Crystal record: Ti4S2Se5Te (P3m1)

This crystal was built from Zr4S2Se5Te (P3m1; itself made from ZrSe2 by substitution) by replacing Zr by Ti.

Method
We optimised the atoms and lattice with plane-wave r2SCAN+D3(BJ) in VASP, keeping the symmetry. For comparison we relaxed it with rev-vdW-DF2 (VASP), LDA (GPAW) and optPBE-vdW (VASP).

Computing times, on virtual CPUs of a shared Intel Xeon server
Method | k-points | One run
r2SCAN+D3(BJ) (VASP) | 9×9×1 | not given
rev-vdW-DF2 (VASP) | 9×9×1 | not given
LDA (GPAW) | 9×9×1 | 2.4 min on 2 CPUs
optPBE-vdW (VASP) | 9×9×1 | not given
r2SCAN (VASP) | 9×9×1 | not given
HSE06+D3(BJ) (VASP) | 8×8×1 | not given
HSE12s (VASP) | 5×5×1 | not given
PBEsol+DMFT (w2dynamics) | 12×12×2 | not given
One run is the wall time to compute the 12-atom cell from scratch, at fixed geometry with those k-points, plus any analysis of its bands, orbitals and charges, which differs between methods. HSE06+D3(BJ) (VASP) takes its exact exchange from every second k-point along each axis. DMFT's k-points and times are for primitive cells, which can have fewer atoms, and one run covers its bands and all the iterations of its loop.

The formation energy's elemental references include the S8 molecule. Optical values are for the mean permittivity over polarisations, from direct transitions, broadened by 0.1 eV or more, and lack excitons, local fields and phonons. They have a k-mesh of their own (12×12×2), which can leave them a few per cent off. Free electrons have Gaussian fillings of 0.2 eV here, and an assumed damping of 0.1 eV. In tests on known metals, the reflectance of orange or red light was typically 5 points off, but up to 30 in coloured ones such as copper and gold. In tests on known crystals, the index and extinction at 193 nm were typically 0.1 off, and at times 0.6. optPBE-vdW is a nonlocal van der Waals functional whose exchange was fitted to molecular dimers. The density of states is a broadened average over interpolated bands, and can be 20% or more from the value at the Fermi level itself.

Structure
The crystal is trigonal (P3m1). Its primitive cell in fractional coordinates:
a, b, c = 3.524, 3.524, 24.265 Å; α, β, γ = 90°, 90°, 120°
S 0.6667 0.3333 0.6953
S 0.6667 0.3333 0.9354
Se 0.6667 0.3333 0.1772
Se 0.3333 0.6667 0.054
Se 0.6667 0.3333 0.448
Se 0.3333 0.6667 0.574
Se 0.3333 0.6667 0.8139
Ti 0 0 0.9894
Ti 0 0 0.2374
Ti 0 0 0.5112
Ti 0 0 0.7495
Te 0.3333 0.6667 0.3147

Properties
Property | r2SCAN+D3(BJ) | rev-vdW-DF2 | LDA | optPBE-vdW
Formation energy (eV/atom) | −1.312 | −1.178 | −1.185 | −1.181
Volume per atom (Å³) | 21.74 | 21.48 | 19.70 | 22.88
Reflectance at 589 nm (%) | 38.9 | 34.7 | n/a | 31.6
Refractive index at 589 nm | 2.47 | 2.56 | n/a | 2.51
Extinction coefficient at 193 nm | 1.70 | 1.50 | n/a | 1.13
Density of states within 0.4 eV of E_F (states/eV per atom) | 0.34 | 0.43 | 0.41 | 0.43

It has no band gap in r2SCAN+D3(BJ), and the states at the Fermi level are mainly Ti d. It has none in HSE06+D3(BJ) either. The tight-binding model GFN1-xTB has no result, as it relaxes the crystal to another structure. Dynamical mean-field theory (PBEsol+DMFT in w2dynamics; U = 3.7 eV and J = 0.57 eV on Ti d; a static U of 3 eV on S p and 3 eV on Se p and 2 eV on Te p) describes the paramagnet at 600 K. Such results depend on U and J, and some true Mott insulators stay metals. The paramagnet is a Fermi liquid. It has a mass enhancement of 1.1 and no large unscreened d moment.